Relaxed structures: Hg

Films of Hg were cut with (001), (100), (110) or (101) faces. Each has the bulk's composition, and bare surfaces. The in-plane lattice was held at the bulk's, and all atoms relaxed.

The (001) surface of Hg (I4/mmm), 13.3 Å film, relaxed in PBEsol (Quantum ESPRESSO):
8
Lattice="3.7922 0 0 0 3.7922 0 0 0 24.6498" pbc="T T F"
Hg 1.896 1.896 6.496
Hg 0 0 8.021
Hg 1.896 1.896 9.843
Hg 0 0 11.435
Hg 1.896 1.896 13.215
Hg 0 0 14.807
Hg 1.896 1.896 16.629
Hg 0 0 18.154

The (100) surface of Hg (I4/mmm), 13.3 Å film, relaxed in PBEsol (Quantum ESPRESSO):
7
Lattice="3.3237 0 0 0 3.7922 0 0 0 24.4088" pbc="T T F"
Hg 1.662 1.896 6.457
Hg 0 0 8.397
Hg 1.662 1.896 10.318
Hg 0 0 12.204
Hg 1.662 1.896 14.091
Hg 0 0 16.012
Hg 1.662 1.896 17.951

The (110) surface of Hg (I4/mmm), 13.4 Å film, relaxed in PBEsol (Quantum ESPRESSO):
5
Lattice="3.1547 0.0019 0 -1.4056 2.8243 0 0 0 23.7563" pbc="T T F"
Hg 0.875 1.413 6.437
Hg 0 0 9.191
Hg 0.875 1.413 11.878
Hg 0 0 14.565
Hg 0.875 1.413 17.319

The (101) surface of Hg (I4/mmm), 12.5 Å film, relaxed in PBEsol (Quantum ESPRESSO):
5
Lattice="3.1547 -0.0009 0 -0.8746 3.0311 0 0 0 23.0186" pbc="T T F"
Hg 1.617 1.156 6.377
Hg -0.088 2.439 8.973
Hg 1.941 0.913 11.509
Hg -0.06 2.418 14.046
Hg 2.264 0.669 16.641
